Computed properties of Ti6Ni3AgAl2 (I4mm)

Ti6Ni3AgAl2 was modelled from Ti3Cu2Al (P4/mmm) by replacing Cu by Ni, then replacing 25% of the Ni by Ag in an ordered pattern.

We optimised the atoms and lattice with plane-wave r2SCAN in our DFT code, keeping the symmetry. We then ran the hybrid HSE06 (our DFT code) on the result. For comparison we relaxed it with PBEsol (our DFT code).

Computing times, on virtual CPUs of a shared AMD EPYC server
Method | k-points | One run
r2SCAN (our DFT code) | 8×8×8 | 2 min on 1 CPU
r2SCAN (VASP) | 8×8×8 | not given
PBEsol (our DFT code) | 8×8×8 | 90 s on 1 CPU
r2SCAN+rVV10 (our DFT code) | 8×8×8 | 88 s on 1 CPU
HSE06 (our DFT code) | 8×8×8 | 1.8 min on 16 CPUs
HSEsol (our DFT code) | 8×8×8 | 93 s on 16 CPUs
One run is the wall time to compute the 12-atom cell from scratch, at fixed geometry with those k-points, plus any analysis of its bands, orbitals and charges, which differs between methods.

The properties listed below are for a state with no moment on Ni. HSE06 tends to make a metal's bands too wide and its moments too large, so a GGA is often nearer to measurement. The density of states is a broadened average over interpolated bands, and can be 20% or more from the value at the Fermi level itself.

Property | r2SCAN | HSE06 | PBEsol
Formation energy (eV/atom) | −0.259 | n/a | −0.280
Volume per atom (Å³) | 14.84 | n/a | 14.46
Bulk modulus (GPa) | n/a | n/a | 131
Density of states within 0.4 eV of E_F (states/eV per atom) | 1.06 | 0.77 | 1.13

It has no band gap in r2SCAN, and the states at the Fermi level are mainly Ti d. It has none in HSE06 or HSEsol either. The force field EAM disagrees on the bulk modulus, giving 93 GPa.

At 0 K, the machine-learned potential MACE-MPA-0 finds no imaginary vibration in a supercell of 48 atoms. Its r2SCAN energy of mixing from Ti3Ni2Al and Ti3Ag2Al in the P4/mmm structure is +48 meV/atom.

The crystal is tetragonal (I4mm). Its primitive cell in fractional coordinates:
a, b, c = 4.017, 4.017, 11.397 Å; α, β, γ = 100.15°, 100.15°, 90°
Al 0.2535 0.7535 0.507
Al 0.7534 0.2534 0.5067
Ti 0.9932 0.9932 0.9864
Ti 0.4932 0.4932 0.9864
Ti 0.1645 0.1645 0.329
Ti 0.6645 0.6645 0.329
Ti 0.3439 0.3439 0.6879
Ti 0.8439 0.8439 0.6879
Ag 0.0805 0.5805 0.161
Ni 0.5657 0.0657 0.1315
Ni 0.4178 0.9178 0.8356
Ni 0.9258 0.4258 0.8517